Orthorhombic CaSnZr2O6 from first principles

This crystal was derived from SrPbZr2O6 (Pmm2; itself made from PbTiO3 by substitution) by replacing Pb by Sn, then replacing Sr by Ca.

We optimised the atoms and lattice with plane-wave PBE in Quantum ESPRESSO, keeping the symmetry. We then ran the hybrid HSE06@PBE (GPAW) on the result. For comparison we relaxed it with the machine-learned potential MACE-MPA-0.

Computing times, on virtual CPUs of a shared server
Method | k-points | One run
PBE (Quantum ESPRESSO) | 6×3×6 | 3 min on 6 CPUs
mBJ (VASP) | 6×3×6 | not given
HSE06@PBE (GPAW) | 3×2×3 | not given
MACE-MPA-0 | n/a | under 1 s on 1 CPU
One run is the wall time to compute the 10-atom cell from scratch, at fixed geometry with those k-points, plus any analysis of its bands, orbitals and charges, which differs between methods.

The HSE06@PBE k-mesh misses a band edge, which was reached by a step of 0.48 eV along the PBE bands.

{"space_group": "Pmm2 (No. 25)", "abc_angstrom": [3.892, 8.005, 4.909], "angles": [90, 90, 90], "sites": [["O", "1c", 0.5, 0, 0.5347], ["O", "2g", 0, 0.2428, 0.5431], ["O", "2h", 0.5, 0.2997, 0.016], ["O", "1d", 0.5, 0.5, 0.5329], ["Ca", "1b", 0, 0.5, 0.8398], ["Zr", "2h", 0.5, 0.2597, 0.3991], ["Sn", "1a", 0, 0, 0.7957]]}

Ca has 8 O at 2.46 to 2.67 Å; Zr has 5 O at 1.91 to 2.18 Å; Sn has 4 O at 2.31 to 2.33 Å.

At 0 K, MACE-MPA-0 finds it unstable, with imaginary vibration in a supercell of 40 atoms (down to 80i cm⁻¹).

Band gap (eV): PBE gives 2.95, HSE06@PBE gives 4.02
Formation energy (eV/atom): PBE gives −2.808, MACE-MPA-0 gives −2.939
Volume per atom (Å³): PBE gives 15.29, MACE-MPA-0 gives 15.01
Bulk modulus (GPa): MACE-MPA-0 gives 80

In PBE the gap is indirect; the valence edge is mainly O p and Sn s.